Relaxed structures: Ta3W2Ru

Films of Ta3W2Ru with (110) faces were cut to different thicknesses. Each has the bulk's composition, and bare surfaces. The in-plane lattice was held at the bulk's, and all atoms relaxed.

Ta3W2Ru (P4/mmm), relaxed in PBEsol:
{"group": "P4/mmm", "cell": {"a": 3.183, "c": 9.59}, "sites": [["Ru", "1d", 0.5, 0.5, 0.5], ["Ta", "1a", 0, 0, 0], ["Ta", "2g", 0, 0, 0.3345], ["W", "2h", 0.5, 0.5, 0.1693]]}

The (110) surface of Ta3W2Ru (P4/mmm), 4.5 Å film, relaxed in r2SCAN:
12
Lattice="9.6502 0 0 0 4.5244 0 0 0 15.2528" pbc="T T F"
Ta 0 2.262 6.515
Ta 3.242 2.262 6.538
Ta 6.409 2.262 6.538
W 1.616 0 6.609
W 8.034 0 6.609
Ru 4.825 0 6.693
W 1.616 2.262 8.644
Ru 4.825 2.262 8.56
W 8.034 2.262 8.644
Ta 0 0 8.738
Ta 3.242 0 8.715
Ta 6.409 0 8.715

The (110) surface of Ta3W2Ru (P4/mmm), 4.5 Å film, relaxed in PBEsol:
12
Lattice="9.59 0 0 0 4.5021 0 0 0 15.2528" pbc="T T F"
Ta 0 2.251 6.524
Ta 3.219 2.251 6.543
Ta 6.372 2.251 6.543
W 1.605 0 6.613
W 7.985 0 6.613
Ru 4.795 0 6.698
W 1.605 2.251 8.64
Ru 4.795 2.251 8.555
W 7.985 2.251 8.64
Ta 0 0 8.728
Ta 3.219 0 8.71
Ta 6.372 0 8.71

The (110) surface of Ta3W2Ru (P4/mmm), 6.8 Å film, relaxed in r2SCAN:
18
Lattice="9.6502 0 0 0 4.5244 0 0 0 17.5056" pbc="T T F"
W 1.594 0 6.523
W 8.057 0 6.523
Ta 0 2.262 6.506
Ta 3.227 2.262 6.536
Ta 6.423 2.262 6.536
Ru 4.825 0 6.705
Ta 0 0 8.753
Ta 3.229 0 8.753
Ta 6.421 0 8.753
W 1.643 2.262 8.753
Ru 4.825 2.262 8.753
W 8.007 2.262 8.753
Ru 4.825 0 10.8
W 1.594 0 10.983
W 8.057 0 10.983
Ta 0 2.262 11
Ta 3.227 2.262 10.97
Ta 6.423 2.262 10.97

The (110) surface of Ta3W2Ru (P4/mmm), 6.8 Å film, relaxed in PBEsol:
18
Lattice="9.59 0 0 0 4.5021 0 0 0 17.5056" pbc="T T F"
W 1.581 0 6.539
W 8.009 0 6.539
Ta 0 2.251 6.517
Ta 3.209 2.251 6.544
Ta 6.381 2.251 6.544
Ru 4.795 0 6.714
Ta 0 0 8.753
Ta 3.208 0 8.753
Ta 6.382 0 8.753
W 1.633 2.251 8.753
Ru 4.795 2.251 8.753
W 7.957 2.251 8.753
Ru 4.795 0 10.792
W 1.581 0 10.967
W 8.009 0 10.967
Ta 0 2.251 10.988
Ta 3.209 2.251 10.962
Ta 6.381 2.251 10.962

The (110) surface of Ta3W2Ru (P4/mmm), 9.0 Å film, relaxed in r2SCAN:
24
Lattice="9.6502 0 0 0 4.5244 0 0 0 19.7584" pbc="T T F"
W 1.604 0 6.521
W 8.047 0 6.521
Ta 0 2.262 6.5
Ta 3.216 2.262 6.545
Ta 6.434 2.262 6.545
Ru 4.825 0 6.718
Ta 0 0 8.723
Ta 3.231 0 8.735
Ta 6.419 0 8.735
W 1.631 2.262 8.74
W 8.019 2.262 8.74
Ru 4.825 2.262 8.791
W 1.631 0 11.019
Ru 4.825 0 10.967
W 8.019 0 11.019
Ta 0 2.262 11.035
Ta 3.231 2.262 11.024
Ta 6.419 2.262 11.024
Ru 4.825 2.262 13.04
Ta 3.216 0 13.213
Ta 6.434 0 13.213
W 1.604 2.262 13.237
W 8.047 2.262 13.237
Ta 0 0 13.259

The (110) surface of Ta3W2Ru (P4/mmm), 9.0 Å film, relaxed in PBEsol:
24
Lattice="9.59 0 0 0 4.5021 0 0 0 19.7584" pbc="T T F"
W 1.595 0 6.542
W 7.996 0 6.542
Ta 0 2.251 6.521
Ta 3.202 2.251 6.56
Ta 6.388 2.251 6.56
Ru 4.795 0 6.727
Ta 0 0 8.731
Ta 3.212 0 8.74
Ta 6.378 0 8.74
W 1.62 2.251 8.747
W 7.97 2.251 8.747
Ru 4.795 2.251 8.799
W 1.62 0 11.012
Ru 4.795 0 10.959
W 7.97 0 11.012
Ta 0 2.251 11.027
Ta 3.212 2.251 11.018
Ta 6.378 2.251 11.018
Ru 4.795 2.251 13.031
Ta 0 0 13.238
Ta 3.202 0 13.198
Ta 6.388 0 13.198
W 1.595 2.251 13.217
W 7.996 2.251 13.217
